Relaxed structures: ZnO

In ZnO, one Zn atom in 18 was replaced by Be, Nb or Rh. All runs used one cell of 36 atoms, in which the atoms and the lattice relaxed.

ZnO (P63mc), relaxed in optPBE-vdW (VASP):
{"group": "P6_3mc", "cell": {"a": 3.29, "c": 5.32}, "sites": [["O", "2b", "1/3", "2/3", 0.6212], ["Zn", "2b", "1/3", "2/3", 0.9997]]}

Be substituting for Zn in ZnO (P63mc), 1 in 18, relaxed in r2SCAN (VASP):
{"group": "R3m", "cell": {"a": 9.628, "c": 15.539}, "sites": [["Be", "3a", 0, 0, 0.2205], ["O", "3a", 0, 0, 0.1116], ["O", "3a", 0, 0, 0.4305], ["O", "3a", 0, 0, 0.7636], ["O", "9b", 0.1939, 0.097, 0.256], ["O", "9b", 0.2217, 0.4433, 0.5974], ["O", "9b", 0.2219, 0.4439, 0.2634], ["O", "18c", 0.0029, 0.3342, 0.0951], ["Zn", "3a", 0, 0, 0.5563], ["Zn", "3a", 0, 0, 0.8897], ["Zn", "9b", 0.217, 0.1085, 0.059], ["Zn", "9b", 0.2176, 0.1088, 0.3841], ["Zn", "9b", 0.222, 0.4439, 0.3897], ["Zn", "18c", 0.0002, 0.3281, 0.2224]]}

Be substituting for Zn in ZnO (P63mc), 1 in 18, relaxed in PBEsol (VASP):
{"group": "R3m", "cell": {"a": 9.613, "c": 15.549}, "sites": [["Be", "3a", 0, 0, 0.5539], ["O", "3a", 0, 0, 0.0969], ["O", "3a", 0, 0, 0.4452], ["O", "3a", 0, 0, 0.7637], ["O", "9b", 0.1939, 0.0969, 0.5894], ["O", "9b", 0.2217, 0.4435, 0.9309], ["O", "9b", 0.2219, 0.4438, 0.5968], ["O", "18c", 0.0029, 0.3341, 0.4285], ["Zn", "3a", 0, 0, 0.2227], ["Zn", "3a", 0, 0, 0.8894], ["Zn", "9b", 0.2167, 0.1084, 0.3922], ["Zn", "9b", 0.2177, 0.1088, 0.7172], ["Zn", "9b", 0.2219, 0.4437, 0.7229], ["Zn", "18c", 0.0053, 0.3384, 0.2224]]}

Be substituting for Zn in ZnO (P63mc), 1 in 18, relaxed in optPBE-vdW (VASP):
{"group": "R3m", "cell": {"a": 9.768, "c": 15.817}, "sites": [["Be", "3a", 0, 0, 0.2206], ["O", "3a", 0, 0, 0.1125], ["O", "3a", 0, 0, 0.4304], ["O", "3a", 0, 0, 0.7636], ["O", "9b", 0.1929, 0.0965, 0.256], ["O", "9b", 0.2218, 0.4436, 0.5977], ["O", "9b", 0.222, 0.4439, 0.2635], ["O", "18c", 0.0028, 0.3341, 0.0952], ["Zn", "3a", 0, 0, 0.5559], ["Zn", "3a", 0, 0, 0.8893], ["Zn", "9b", 0.2168, 0.1084, 0.059], ["Zn", "9b", 0.2176, 0.1088, 0.3839], ["Zn", "9b", 0.2219, 0.4438, 0.3896], ["Zn", "18c", 0.0001, 0.328, 0.2223]]}

Nb substituting for Zn in ZnO (P63mc), 1 in 18, spin-polarized, relaxed in r2SCAN (VASP):
{"group": "R3m", "cell": {"a": 9.85, "c": 15.576}, "sites": [["Nb", "3a", 0, 0, 0.578], ["O", "3a", 0, 0, 0.0932], ["O", "3a", 0, 0, 0.4392], ["O", "3a", 0, 0, 0.7467], ["O", "9b", 0.2156, 0.4311, 0.263], ["O", "9b", 0.2182, 0.1091, 0.2646], ["O", "9b", 0.2208, 0.1104, 0.9234], ["O", "18c", 0.0003, 0.33, 0.0946], ["Zn", "3a", 0, 0, 0.2204], ["Zn", "3a", 0, 0, 0.882], ["Zn", "9b", 0.2167, 0.4335, 0.3941], ["Zn", "9b", 0.2193, 0.1097, 0.0521], ["Zn", "9b", 0.2199, 0.1099, 0.3921], ["Zn", "18c", 0.0081, 0.3345, 0.8885]]}

Nb substituting for Zn in ZnO (P63mc), 1 in 18, spin-polarized, relaxed in PBEsol (VASP):
{"group": "R3m", "cell": {"a": 9.846, "c": 15.586}, "sites": [["Nb", "3a", 0, 0, 0.2459], ["O", "3a", 0, 0, 0.1139], ["O", "3a", 0, 0, 0.4063], ["O", "3a", 0, 0, 0.7598], ["O", "9b", 0.217, 0.1085, 0.9326], ["O", "9b", 0.219, 0.4379, 0.9279], ["O", "9b", 0.2207, 0.1104, 0.5897], ["O", "18c", 0.0005, 0.3301, 0.7613], ["Zn", "3a", 0, 0, 0.5478], ["Zn", "3a", 0, 0, 0.8864], ["Zn", "9b", 0.2162, 0.4324, 0.0616], ["Zn", "9b", 0.2191, 0.1096, 0.7183], ["Zn", "9b", 0.2199, 0.11, 0.0596], ["Zn", "18c", 0.0098, 0.3338, 0.5548]]}

Nb substituting for Zn in ZnO (P63mc), 1 in 18, spin-polarized, relaxed in optPBE-vdW (VASP):
{"group": "R3m", "cell": {"a": 9.998, "c": 15.949}, "sites": [["Nb", "3a", 0, 0, 0.2403], ["O", "3a", 0, 0, 0.1112], ["O", "3a", 0, 0, 0.4133], ["O", "3a", 0, 0, 0.7604], ["O", "9b", 0.2179, 0.109, 0.9319], ["O", "9b", 0.2203, 0.4406, 0.9282], ["O", "9b", 0.2214, 0.1107, 0.5913], ["O", "18c", 0.0004, 0.331, 0.7617], ["Zn", "3a", 0, 0, 0.5495], ["Zn", "3a", 0, 0, 0.8864], ["Zn", "9b", 0.2175, 0.4349, 0.061], ["Zn", "9b", 0.2195, 0.1098, 0.7189], ["Zn", "9b", 0.2221, 0.4441, 0.7246], ["Zn", "18c", 0.0003, 0.3426, 0.2211]]}

Rh substituting for Zn in ZnO (P63mc), 1 in 18, spin-polarized, relaxed in r2SCAN (VASP):
{"group": "R3m", "cell": {"a": 9.763, "c": 15.753}, "sites": [["O", "3a", 0, 0, 0.0847], ["O", "3a", 0, 0, 0.4296], ["O", "3a", 0, 0, 0.7627], ["O", "9b", 0.2145, 0.429, 0.933], ["O", "9b", 0.2218, 0.4436, 0.5945], ["O", "9b", 0.222, 0.111, 0.5962], ["O", "18c", 0.0005, 0.3343, 0.4296], ["Rh", "3a", 0, 0, 0.2206], ["Zn", "3a", 0, 0, 0.5563], ["Zn", "3a", 0, 0, 0.8898], ["Zn", "9b", 0.2206, 0.4412, 0.7201], ["Zn", "9b", 0.2216, 0.4432, 0.0576], ["Zn", "9b", 0.2219, 0.1109, 0.7228], ["Zn", "18c", 0.0008, 0.3352, 0.2221]]}

Rh substituting for Zn in ZnO (P63mc), 1 in 18, spin-polarized, relaxed in PBEsol (VASP):
{"group": "R3m", "cell": {"a": 9.741, "c": 15.768}, "sites": [["O", "3a", 0, 0, 0.0961], ["O", "3a", 0, 0, 0.4191], ["O", "3a", 0, 0, 0.7635], ["O", "9b", 0.2159, 0.4319, 0.2662], ["O", "9b", 0.2218, 0.4436, 0.928], ["O", "9b", 0.2221, 0.1111, 0.9298], ["O", "18c", 0.0004, 0.3342, 0.763], ["Rh", "3a", 0, 0, 0.5529], ["Zn", "3a", 0, 0, 0.2226], ["Zn", "3a", 0, 0, 0.8898], ["Zn", "9b", 0.2205, 0.441, 0.0534], ["Zn", "9b", 0.2219, 0.4437, 0.391], ["Zn", "9b", 0.2219, 0.1109, 0.0559], ["Zn", "18c", 0.0004, 0.3324, 0.8885]]}

Rh substituting for Zn in ZnO (P63mc), 1 in 18, spin-polarized, relaxed in optPBE-vdW (VASP):
{"group": "R3m", "cell": {"a": 9.907, "c": 16.042}, "sites": [["O", "3a", 0, 0, 0.0867], ["O", "3a", 0, 0, 0.4297], ["O", "3a", 0, 0, 0.7627], ["O", "9b", 0.2153, 0.4307, 0.9328], ["O", "9b", 0.2219, 0.4439, 0.5949], ["O", "9b", 0.2221, 0.1111, 0.5961], ["O", "18c", 0.0005, 0.3328, 0.763], ["Rh", "3a", 0, 0, 0.2212], ["Zn", "3a", 0, 0, 0.556], ["Zn", "3a", 0, 0, 0.8891], ["Zn", "9b", 0.2208, 0.4415, 0.7203], ["Zn", "9b", 0.2216, 0.4432, 0.0575], ["Zn", "9b", 0.2219, 0.1109, 0.7223], ["Zn", "18c", 0.0007, 0.3352, 0.2218]]}
